Relaxed structures: MgScAlO4

One point defect at a time was put into MgScAlO4: Sc-on-Al antisite; Sc vacancy; F interstitial. The perfect cell has 28 atoms. Its lattice was held, and the atoms relaxed.

MgScAlO4 (Imma), relaxed in r2SCAN (VASP):
{"group": "Imma", "cell": {"a": 5.873, "b": 6.002, "c": 8.346}, "sites": [["Al", "4e", 0, 0.25, 0.6281], ["Mg", "4c", 0.25, 0.25, 0.25], ["O", "8h", 0, 0.0002, 0.2508], ["O", "8i", 0.2495, 0.25, 0.4995], ["Sc", "4a", 0, 0, 0]]}

MgScAlO4 (Imma), relaxed in PBEsol (VASP):
{"group": "Imma", "cell": {"a": 5.869, "b": 5.999, "c": 8.35}, "sites": [["Al", "4e", 0, 0.25, 0.6288], ["Mg", "4c", 0.25, 0.25, 0.25], ["O", "8h", 0, 0.0006, 0.2497], ["O", "8i", 0.2491, 0.25, 0.0002], ["Sc", "4a", 0, 0, 0]]}

A neutral Sc-on-Al antisite in MgScAlO4 (Imma), 28-atom cell, relaxed in r2SCAN (VASP):
28
Lattice="-5.8726 0 0 0 -6.002 0 0 0 8.3459" pbc="T T T"
O -4.385 -1.501 0.014
O -1.487 -1.501 0.014
Sc -2.936 -4.502 1.083
O 0 -5.986 2.079
O 0 -3.017 2.079
Mg -4.424 -1.501 2.126
Mg -1.448 -1.501 2.126
O -2.936 -2.87 2.184
O -2.936 -0.131 2.184
Al 0 -4.502 3.11
O -4.401 -4.502 4.161
O -1.472 -4.502 4.161
Sc -2.936 -2.983 4.212
O -4.417 -1.501 4.199
O -1.456 -1.501 4.199
Sc -2.936 -0.018 4.212
Al 0 -1.501 5.242
Mg -4.43 -4.502 6.222
Mg -1.443 -4.502 6.222
O 0 -2.996 6.221
O 0 -0.005 6.221
O -2.936 -5.994 6.29
O -2.936 -3.009 6.29
Al -2.936 -1.501 7.279
O -4.506 -4.502 8.223
O -1.366 -4.502 8.223
Sc 0 -2.985 8.305
Sc 0 -0.016 8.305

A neutral Sc-on-Al antisite in MgScAlO4 (Imma), 28-atom cell, relaxed in PBEsol (VASP):
28
Lattice="-5.8686 0 0 0 -5.999 0 0 0 8.3499" pbc="T T T"
O -4.391 -1.5 0.01
O -1.478 -1.5 0.01
Sc -2.934 -4.499 1.086
O 0 -5.986 2.072
O 0 -3.013 2.072
Mg -4.421 -1.5 2.124
Mg -1.447 -1.5 2.124
O -2.934 -2.876 2.186
O -2.934 -0.123 2.186
Al 0 -4.499 3.108
O -4.391 -4.499 4.162
O -1.478 -4.499 4.162
Sc -2.934 -2.983 4.21
O -4.406 -1.5 4.201
O -1.463 -1.5 4.201
Sc -2.934 -0.016 4.21
Al 0 -1.5 5.251
Mg -4.424 -4.499 6.228
Mg -1.445 -4.499 6.228
O 0 -2.998 6.236
O 0 -0.002 6.236
O -2.934 -5.988 6.283
O -2.934 -3.01 6.283
Al -2.934 -1.5 7.276
O -4.504 -4.499 8.239
O -1.365 -4.499 8.239
Sc 0 -2.986 8.312
Sc 0 -0.014 8.312

A neutral Sc vacancy in MgScAlO4 (Imma), 28-atom cell, spin-polarized, relaxed in r2SCAN (VASP):
{"group": "P2/m", "cell": {"a": 6.002, "b": 5.873, "c": 8.346, "beta": 90.0}, "sites": [["Al", "2m", 0.2269, 0, 0.6212], ["Al", "2n", 0.2442, 0.5, 0.8666], ["Mg", "4o", 0.262, 0.2523, 0.236], ["O", "2m", 0.0134, 0, 0.2532], ["O", "2m", 0.4902, 0, 0.7334], ["O", "2n", 0.0064, 0.5, 0.2532], ["O", "2n", 0.4958, 0.5, 0.7491], ["O", "4o", 0.235, 0.2595, 0.9954], ["O", "4o", 0.2503, 0.2477, 0.4951], ["Sc", "1a", 0, 0, 0], ["Sc", "1f", 0, 0.5, 0.5], ["Sc", "1h", 0.5, 0.5, 0.5]]}

A neutral Sc vacancy in MgScAlO4 (Imma), 28-atom cell, spin-polarized, relaxed in PBEsol (VASP):
{"group": "P2/m", "cell": {"a": 5.999, "b": 5.869, "c": 8.35, "beta": 90.0}, "sites": [["Al", "2m", 0.2348, 0, 0.6239], ["Al", "2n", 0.2419, 0.5, 0.8648], ["Mg", "4o", 0.2694, 0.2472, 0.2386], ["O", "2m", 0.0112, 0, 0.2517], ["O", "2m", 0.4913, 0, 0.7349], ["O", "2n", 0.0109, 0.5, 0.253], ["O", "2n", 0.4937, 0.5, 0.7484], ["O", "4o", 0.2318, 0.2612, 0.9971], ["O", "4o", 0.2494, 0.2508, 0.4965], ["Sc", "1a", 0, 0, 0], ["Sc", "1f", 0, 0.5, 0.5], ["Sc", "1h", 0.5, 0.5, 0.5]]}

A neutral F interstitial in MgScAlO4 (Imma), 28-atom cell, spin-polarized, relaxed in r2SCAN (VASP):
29
Lattice="-5.8726 0 0 0 -6.002 0 0 0 8.3459" pbc="T T T"
Sc -0.09 -3.127 0.069
O -4.235 -1.363 0.328
Al -3.012 -4.591 1.051
Mg -1.603 -1.542 2.012
O -0.108 -0.081 2.043
O -3.011 -3.087 2.063
O -0.094 -3.076 2.086
O -3.028 -0.073 2.083
Mg -4.574 -1.576 2.235
Al -0.076 -4.609 3.081
O -4.468 -4.583 4.129
O -1.566 -4.633 4.088
Sc -2.929 -3.1 4.138
O -4.463 -1.601 4.207
O -1.491 -1.563 4.187
Sc -2.992 -0.096 4.157
Al -0.01 -1.485 5.317
F -0.321 -3.325 5.807
O -0.149 -5.894 6.173
Mg -4.483 -4.575 6.191
O -2.942 -3.181 6.21
O -3.065 -0.109 6.241
Mg -1.667 -4.692 6.28
O -4.998 -1.973 6.951
Al -3.126 -1.651 7.208
Sc -0.021 -0.163 8.241
O -1.523 -4.602 8.33
O -4.473 -4.548 8.289
O -1.548 -1.624 8.253

A neutral F interstitial in MgScAlO4 (Imma), 28-atom cell, spin-polarized, relaxed in PBEsol (VASP):
29
Lattice="-5.8686 0 0 0 -5.999 0 0 0 8.3499" pbc="T T T"
Sc -0.101 -3.139 0.083
O -4.206 -1.327 0.34
Al -3.014 -4.589 1.051
Mg -1.607 -1.537 2.008
O -0.111 -0.083 2.03
O -3.012 -3.085 2.071
O -0.097 -3.074 2.084
O -3.033 -0.074 2.093
Mg -4.575 -1.578 2.24
Al -0.075 -4.613 3.079
O -4.454 -4.583 4.125
O -1.574 -4.637 4.088
Sc -2.922 -3.101 4.137
O -4.45 -1.604 4.214
O -1.498 -1.561 4.186
Sc -2.993 -0.1 4.166
Al -0.01 -1.484 5.322
F -0.313 -3.322 5.784
O -0.146 -5.888 6.18
Mg -4.483 -4.56 6.193
O -2.942 -3.174 6.204
O -3.069 -0.107 6.236
Mg -1.669 -4.69 6.288
O -5.011 -1.977 6.98
Al -3.123 -1.649 7.213
Sc -0.005 -0.181 8.234
O -1.516 -4.605 8.334
O -4.479 -4.54 8.292
O -1.537 -1.625 8.255
